Relaxed structures: Y2TaPt9

In Y2TaPt9, one Y atom in 4 was replaced by Zr, Nd or Gd. All runs used one cell of 24 atoms, in which the atoms and the lattice relaxed.

Y2TaPt9 (P4/mmm), relaxed in PBEsol:
{"group": "P4/mmm", "cell": {"a": 4.025, "c": 12.084}, "sites": [["Pt", "1c", 0.5, 0.5, 0], ["Pt", "2e", 0, 0.5, 0.5], ["Pt", "2h", 0.5, 0.5, 0.3275], ["Pt", "4i", 0, 0.5, 0.1549], ["Ta", "1a", 0, 0, 0], ["Y", "2g", 0, 0, 0.3333]]}

Zr substituting for Y in Y2TaPt9 (P4/mmm), 1 in 4, relaxed in PBEsol:
{"group": "I4mm", "cell": {"a": 5.677, "c": 24.107}, "sites": [["Pt", "4b", 0, 0.5, 0.0009], ["Pt", "4b", 0, 0.5, 0.1637], ["Pt", "4b", 0, 0.5, 0.3354], ["Pt", "8c", 0.2471, 0.2471, 0.0791], ["Pt", "8c", 0.2475, 0.2475, 0.2482], ["Pt", "8c", 0.2498, 0.2498, 0.4227], ["Ta", "2a", 0, 0, 0.5003], ["Ta", "2a", 0, 0, 0.9998], ["Y", "2a", 0, 0, 0.3332], ["Y", "2a", 0, 0, 0.6661], ["Y", "2a", 0, 0, 0.8331], ["Zr", "2a", 0, 0, 0.168]]}

Zr substituting for Y in Y2TaPt9 (P4/mmm), 1 in 4, relaxed in r2SCAN:
{"group": "I4mm", "cell": {"a": 5.714, "c": 24.268}, "sites": [["Pt", "4b", 0, 0.5, 0.0009], ["Pt", "4b", 0, 0.5, 0.1634], ["Pt", "4b", 0, 0.5, 0.3356], ["Pt", "8c", 0.2469, 0.2469, 0.0787], ["Pt", "8c", 0.2474, 0.2474, 0.248], ["Pt", "8c", 0.2498, 0.2498, 0.4232], ["Ta", "2a", 0, 0, 0.5003], ["Ta", "2a", 0, 0, 0.9998], ["Y", "2a", 0, 0, 0.3333], ["Y", "2a", 0, 0, 0.6659], ["Y", "2a", 0, 0, 0.8332], ["Zr", "2a", 0, 0, 0.1681]]}

Gd substituting for Y in Y2TaPt9 (P4/mmm), 1 in 4, spin-polarized, relaxed in PBEsol:
{"group": "I4mm", "cell": {"a": 5.697, "c": 24.189}, "sites": [["Gd", "2a", 0, 0, 0.1666], ["Pt", "4b", 0, 0.5, 0.1637], ["Pt", "4b", 0, 0.5, 0.3364], ["Pt", "4b", 0, 0.5, 0.4999], ["Pt", "8c", 0.2497, 0.2497, 0.5772], ["Pt", "8c", 0.2497, 0.2497, 0.7503], ["Pt", "8c", 0.25, 0.25, 0.4226], ["Ta", "2a", 0, 0, 0.4999], ["Ta", "2a", 0, 0, 0.9999], ["Y", "2a", 0, 0, 0.3335], ["Y", "2a", 0, 0, 0.6667], ["Y", "2a", 0, 0, 0.8335]]}

Gd substituting for Y in Y2TaPt9 (P4/mmm), 1 in 4, spin-polarized, relaxed in r2SCAN:
{"group": "I4mm", "cell": {"a": 5.737, "c": 24.362}, "sites": [["Gd", "2a", 0, 0, 0.1665], ["Pt", "4b", 0, 0.5, 0.1634], ["Pt", "4b", 0, 0.5, 0.3367], ["Pt", "4b", 0, 0.5, 0.4998], ["Pt", "8c", 0.2496, 0.2496, 0.5766], ["Pt", "8c", 0.2496, 0.2496, 0.7503], ["Pt", "8c", 0.25, 0.25, 0.4231], ["Ta", "2a", 0, 0, 0.4998], ["Ta", "2a", 0, 0, 0.9999], ["Y", "2a", 0, 0, 0.3336], ["Y", "2a", 0, 0, 0.6665], ["Y", "2a", 0, 0, 0.8337]]}
